Relaxed structures: HfZrO4

In HfZrO4, every Hf atom was replaced by Si, Ti or Ge. Each began in the structure of HfZrO4, and the atoms and the lattice relaxed within its symmetry.

HfZrO4 (Cmmm), relaxed in PBE+U (SIESTA):
{"group": "Cmmm", "cell": {"a": 6.9, "b": 6.917, "c": 3.258}, "sites": [["Hf", "2c", 0, 0.5, 0.5], ["O", "4h", 0.1953, 0, 0.5], ["O", "4i", 0, 0.3069, 0], ["Zr", "2a", 0, 0, 0]]}

SiZrO4 (Cmmm), unstable to distortion according to a learned potential, relaxed in PBEsol (Quantum ESPRESSO):
{"group": "Cmmm", "cell": {"a": 6.361, "b": 6.543, "c": 2.954}, "sites": [["O", "4h", 0.2228, 0, 0.5], ["O", "4i", 0, 0.3225, 0], ["Si", "2c", 0, 0.5, 0.5], ["Zr", "2a", 0, 0, 0]]}

SiZrO4 (Cmmm), unstable to distortion according to a learned potential, relaxed in PBE+U (SIESTA):
{"group": "Cmmm", "cell": {"a": 6.414, "b": 6.619, "c": 2.996}, "sites": [["O", "4h", 0.2212, 0, 0.5], ["O", "4i", 0, 0.3219, 0], ["Si", "2c", 0, 0.5, 0.5], ["Zr", "2a", 0, 0, 0]]}

TiZrO4 (Cmmm), unstable to distortion according to a learned potential, relaxed in PBEsol (Quantum ESPRESSO):
{"group": "Cmmm", "cell": {"a": 6.631, "b": 6.697, "c": 3.103}, "sites": [["O", "4h", 0.2059, 0, 0.5], ["O", "4i", 0, 0.3142, 0], ["Ti", "2c", 0, 0.5, 0.5], ["Zr", "2a", 0, 0, 0]]}

TiZrO4 (Cmmm), unstable to distortion according to a learned potential, relaxed in PBE+U (SIESTA):
{"group": "Cmmm", "cell": {"a": 6.722, "b": 6.792, "c": 3.157}, "sites": [["O", "4h", 0.2037, 0, 0.5], ["O", "4i", 0, 0.3136, 0], ["Ti", "2c", 0, 0.5, 0.5], ["Zr", "2a", 0, 0, 0]]}

GeZrO4 (Cmmm), relaxed in PBEsol (Quantum ESPRESSO):
{"group": "Cmmm", "cell": {"a": 6.53, "b": 6.672, "c": 3.057}, "sites": [["Ge", "2c", 0, 0.5, 0.5], ["O", "4h", 0.2106, 0, 0.5], ["O", "4i", 0, 0.3165, 0], ["Zr", "2a", 0, 0, 0]]}

GeZrO4 (Cmmm), relaxed in LDA (VASP):
{"group": "Cmmm", "cell": {"a": 6.515, "b": 6.641, "c": 3.049}, "sites": [["Ge", "2c", 0, 0.5, 0.5], ["O", "4h", 0.2101, 0, 0.5], ["O", "4i", 0, 0.316, 0], ["Zr", "2a", 0, 0, 0]]}

GeZrO4 (Cmmm), relaxed in PBE+U (SIESTA):
{"group": "Cmmm", "cell": {"a": 6.623, "b": 6.781, "c": 3.114}, "sites": [["Ge", "2c", 0, 0.5, 0.5], ["O", "4h", 0.2072, 0, 0.5], ["O", "4i", 0, 0.3151, 0], ["Zr", "2a", 0, 0, 0]]}

TiZrO4 (Cmmm), held on the lattice of HfZrO4, relaxed in PBEsol (Quantum ESPRESSO):
{"group": "Cmmm", "cell": {"a": 6.821, "b": 6.834, "c": 3.219}, "sites": [["O", "4h", 0.2027, 0, 0.5], ["O", "4i", 0, 0.3163, 0], ["Ti", "2c", 0, 0.5, 0.5], ["Zr", "2a", 0, 0, 0]]}

TiZrO4 (Cmmm), held on the lattice of HfZrO4, relaxed in PBE+U (SIESTA):
{"group": "Cmmm", "cell": {"a": 6.9, "b": 6.917, "c": 3.258}, "sites": [["O", "4h", 0.2006, 0, 0.5], ["O", "4i", 0, 0.3156, 0], ["Ti", "2c", 0, 0.5, 0.5], ["Zr", "2a", 0, 0, 0]]}
